Relaxed structures: HfZrTiN3

In HfZrTiN3, a fraction x of the Ti atoms was replaced by W. Every composition used one cell of 12 atoms with 2 of these sites, and the atoms and the lattice relaxed.

HfZrTiN3 (C2), relaxed in PBE (VASP):
{"group": "C2", "cell": {"a": 5.484, "b": 9.502, "c": 3.166, "beta": 125.23}, "sites": [["Hf", "2a", 0, 0.9986, 0], ["N", "2b", 0, 0.1676, 0.5], ["N", "2b", 0, 0.4937, 0.5], ["N", "2b", 0, 0.8384, 0.5], ["Ti", "2a", 0, 0.3319, 0], ["Zr", "2a", 0, 0.6698, 0]]}

HfZrWN3 (C2), relaxed in PBE (VASP):
{"group": "C2", "cell": {"a": 5.474, "b": 9.645, "c": 3.161, "beta": 125.22}, "sites": [["Hf", "2a", 0, 0.9989, 0], ["N", "2b", 0, 0.1522, 0.5], ["N", "2b", 0, 0.5057, 0.5], ["N", "2b", 0, 0.8395, 0.5], ["W", "2a", 0, 0.6818, 0], ["Zr", "2a", 0, 0.3219, 0]]}
